Relaxed structures: La2O2S

In La2O2S, every O atom was replaced by Se or Te. Each began in the structure of La2O2S, and the atoms and the lattice relaxed within its symmetry.

La2O2S (P-3m1), relaxed in vdW-DF-cx (SIESTA):
{"group": "P-3m1", "cell": {"a": 4.036, "c": 6.897}, "sites": [["La", "2d", "1/3", "2/3", 0.221], ["O", "2d", "1/3", "2/3", 0.8712], ["S", "1b", 0, 0, 0.5]]}

La2Se2S (P-3m1), relaxed in PBEsol (VASP) (doubtful: it relaxed to a cell whose proportions differ from the given one's by over 8%):
{"group": "P-3m1", "cell": {"a": 4.862, "c": 6.642}, "sites": [["La", "2d", "1/3", "2/3", 0.2812], ["S", "1b", 0, 0, 0.5], ["Se", "2d", "1/3", "2/3", 0.8307]]}

La2Se2S (P-3m1), relaxed in vdW-DF-cx (SIESTA) (doubtful: it relaxed to a cell whose proportions differ from the given one's by over 8%):
{"group": "P-3m1", "cell": {"a": 4.916, "c": 6.632}, "sites": [["La", "2d", "1/3", "2/3", 0.2825], ["S", "1b", 0, 0, 0.5], ["Se", "2d", "1/3", "2/3", 0.8261]]}

La2Te2S (P-3m1), relaxed in r2SCAN (VASP):
{"group": "P-3m1", "cell": {"a": 4.521, "c": 10.539}, "sites": [["La", "2d", "1/3", "2/3", 0.3324], ["S", "1b", 0, 0, 0.5], ["Te", "2d", "1/3", "2/3", 0.8257]]}

La2Te2S (P-3m1), relaxed in PBEsol (VASP):
{"group": "P-3m1", "cell": {"a": 4.444, "c": 10.083}, "sites": [["La", "2d", "1/3", "2/3", 0.3308], ["S", "1b", 0, 0, 0.5], ["Te", "2d", "1/3", "2/3", 0.8364]]}
